Relaxed structures: CoAsTe

In CoAsTe, one As atom in 16 was replaced by S or Se. All runs used one cell of 48 atoms, in which the atoms and the lattice relaxed.

CoAsTe (P213), relaxed in r2SCAN:
{"group": "P2_13", "cell": {"a": 5.989}, "sites": [["As", "4a", 0.1257, 0.3743, 0.6257], ["Co", "4a", 0.0105, 0.5105, 0.9895], ["Te", "4a", 0.1262, 0.1262, 0.1262]]}

S substituting for As in CoAsTe (P213), 1 in 16, relaxed in r2SCAN:
{"group": "R3", "cell": {"a": 16.919, "c": 10.373}, "sites": [["As", "9b", 0.0004, 0.5001, 0.876], ["As", "9b", 0.0421, 0.3338, 0.7079], ["As", "9b", 0.0423, 0.8337, 0.7075], ["As", "9b", 0.125, 0.1247, 0.3754], ["As", "9b", 0.1662, 0.7084, 0.7086], ["Co", "3a", 0, 0, 0.2616], ["Co", "9b", 0.0001, 0.5001, 0.2605], ["Co", "9b", 0.0028, 0.2569, 0.2462], ["Co", "9b", 0.0032, 0.7564, 0.2468], ["Co", "9b", 0.0746, 0.9146, 0.9119], ["Co", "9b", 0.1691, 0.0899, 0.5811], ["S", "3a", 0, 0, 0.8706], ["Te", "3a", 0, 0, 0.625], ["Te", "9b", 0.0004, 0.1248, 0.1259], ["Te", "9b", 0.001, 0.6254, 0.1256], ["Te", "9b", 0.0018, 0.5013, 0.6234], ["Te", "9b", 0.0408, 0.2088, 0.4589], ["Te", "9b", 0.1677, 0.4582, 0.4586]]}

S substituting for As in CoAsTe (P213), 1 in 16, relaxed in PBEsol:
{"group": "R3", "cell": {"a": 16.708, "c": 10.26}, "sites": [["As", "9b", 0.0004, 0.5001, 0.8778], ["As", "9b", 0.0428, 0.335, 0.7074], ["As", "9b", 0.0429, 0.8351, 0.7069], ["As", "9b", 0.1259, 0.1243, 0.3746], ["As", "9b", 0.1651, 0.7079, 0.7082], ["Co", "3a", 0, 0, 0.2623], ["Co", "9b", 0.0001, 0.5, 0.2611], ["Co", "9b", 0.0028, 0.2573, 0.246], ["Co", "9b", 0.0033, 0.7567, 0.2466], ["Co", "9b", 0.0735, 0.9153, 0.9116], ["Co", "9b", 0.1694, 0.0904, 0.5806], ["S", "3a", 0, 0, 0.8734], ["Te", "3a", 0, 0, 0.6216], ["Te", "9b", 0.0023, 0.1257, 0.1269], ["Te", "9b", 0.0025, 0.5016, 0.6208], ["Te", "9b", 0.0028, 0.6262, 0.1265], ["Te", "9b", 0.0399, 0.2097, 0.4596], ["Te", "9b", 0.1698, 0.4594, 0.4596]]}

Se substituting for As in CoAsTe (P213), 1 in 16, relaxed in r2SCAN:
{"group": "R3", "cell": {"a": 16.953, "c": 10.383}, "sites": [["As", "9b", 0.0002, 0.5, 0.8761], ["As", "9b", 0.0422, 0.3341, 0.7078], ["As", "9b", 0.0424, 0.8334, 0.7078], ["As", "9b", 0.1252, 0.1251, 0.3749], ["As", "9b", 0.1659, 0.7083, 0.7087], ["Co", "3a", 0, 0, 0.2614], ["Co", "9b", 0.003, 0.257, 0.2464], ["Co", "9b", 0.0034, 0.7566, 0.2467], ["Co", "9b", 0.0763, 0.9129, 0.9131], ["Co", "9b", 0.1667, 0.8333, 0.5938], ["Co", "9b", 0.1694, 0.0901, 0.5804], ["Se", "3a", 0, 0, 0.8729], ["Te", "3a", 0, 0, 0.6189], ["Te", "9b", 0.0005, 0.1254, 0.1263], ["Te", "9b", 0.0005, 0.5006, 0.6239], ["Te", "9b", 0.001, 0.6254, 0.1256], ["Te", "9b", 0.041, 0.209, 0.4589], ["Te", "9b", 0.167, 0.4579, 0.4584]]}

Se substituting for As in CoAsTe (P213), 1 in 16, relaxed in PBEsol:
{"group": "R3", "cell": {"a": 16.747, "c": 10.262}, "sites": [["As", "9b", 0.0002, 0.5, 0.8781], ["As", "9b", 0.0429, 0.3353, 0.7072], ["As", "9b", 0.043, 0.8348, 0.7071], ["As", "9b", 0.1261, 0.1246, 0.3741], ["As", "9b", 0.1647, 0.7077, 0.7082], ["Co", "3a", 0, 0, 0.2621], ["Co", "9b", 0.003, 0.2574, 0.2462], ["Co", "9b", 0.0035, 0.7569, 0.2465], ["Co", "9b", 0.0756, 0.9131, 0.9129], ["Co", "9b", 0.1667, 0.3334, 0.5944], ["Co", "9b", 0.1697, 0.0905, 0.5802], ["Se", "3a", 0, 0, 0.8752], ["Te", "3a", 0, 0, 0.6155], ["Te", "9b", 0.0008, 0.5007, 0.6213], ["Te", "9b", 0.0025, 0.1264, 0.1273], ["Te", "9b", 0.0028, 0.6263, 0.1266], ["Te", "9b", 0.0401, 0.2099, 0.4597], ["Te", "9b", 0.1689, 0.459, 0.4594]]}
